Crystal record: Zr3HfTi2GeSi2 (Amm2)

This crystal was modelled from Zr3Ti3GeSi2 (P-62m) by replacing 33.3% of the Ti by Hf in an ordered pattern.

How was it computed?
We optimised the atoms and lattice with plane-wave r2SCAN in VASP, keeping the symmetry. We then ran the hybrid HSE06 (VASP) on the result. For comparison we relaxed it with PBEsol (Quantum ESPRESSO) and the machine-learned potential PET-MAD-S 1.6.

Computing times, on virtual CPUs of a shared Intel Xeon server
Method | k-points | One run
r2SCAN (VASP) | 6×6×9 | not given
r2SCAN (GPAW) | 6×6×9 | 6.6 min on 8 CPUs
PBEsol (Quantum ESPRESSO) | 6×6×9 | not given
MS-B86bl (VASP) | 6×6×9 | not given
HSE06 (VASP) | 6×6×8 | not given
PET-MAD-S 1.6 | n/a | under 1 s on 1 CPU
PBEsol+DMFT (w2dynamics) | 10×6×6 | not given
One run is the wall time to compute the 9-atom cell from scratch, at fixed geometry with those k-points, plus any analysis of its bands, orbitals and charges, which differs between methods. HSE06 (VASP) takes its exact exchange from every second k-point along each axis. DMFT's k-points and times are for primitive cells, which can have fewer atoms, and one run covers its bands and all the iterations of its loop.

HSE06 tends to make a metal's bands too wide and its moments too large, so a GGA is often nearer to measurement. The density of states is a broadened average over interpolated bands, and can be 20% or more from the value at the Fermi level itself.

Where are the atoms?
Orthorhombic, Amm2 (No. 38), with a = 3.718 Å, b = 12.343 Å, c = 7.197 Å
Si 4e (1/2, 0.1687, 0.496)
Hf 2b (1/2, 0, 0.746)
Ti 4e (1/2, 0.1277, 0.128)
Ge 2a (0, 0, 0.011)
Zr 2a (0, 0, 0.404), 4d (0, 0.2947, 0.296)

What does the calculation predict?
Property | Method and value
Formation energy (eV/atom) | r2SCAN gives −0.802, PBEsol gives −0.804, PET-MAD-S 1.6 gives −0.785
Volume per atom (Å³) | r2SCAN gives 18.35, PBEsol gives 17.91, PET-MAD-S 1.6 gives 18.51
Bulk modulus (GPa) | PET-MAD-S 1.6 gives 118
Density of states within 0.4 eV of E_F (states/eV per atom) | r2SCAN gives 0.62, HSE06 gives 0.42, PBEsol gives 0.72

It has no band gap in r2SCAN, and the states at the Fermi level are mainly Ti d and Zr d. It has none in HSE06 either. Dynamical mean-field theory (PBEsol+DMFT in w2dynamics; U = 3.7 eV and J = 0.57 eV on Ti d) describes the paramagnet at 600 K. Such results depend on U and J. The paramagnet is a Fermi liquid. It has a mass enhancement of 1.1 and no large unscreened d moment.

What is known of its stability?
At 0 K, PET-MAD-S 1.6 finds no imaginary vibration in a supercell of 18 atoms. Its r2SCAN energy of mixing from Zr3Ti3GeSi2 and Zr3Hf3GeSi2 in the P-62m structure is +6 meV/atom.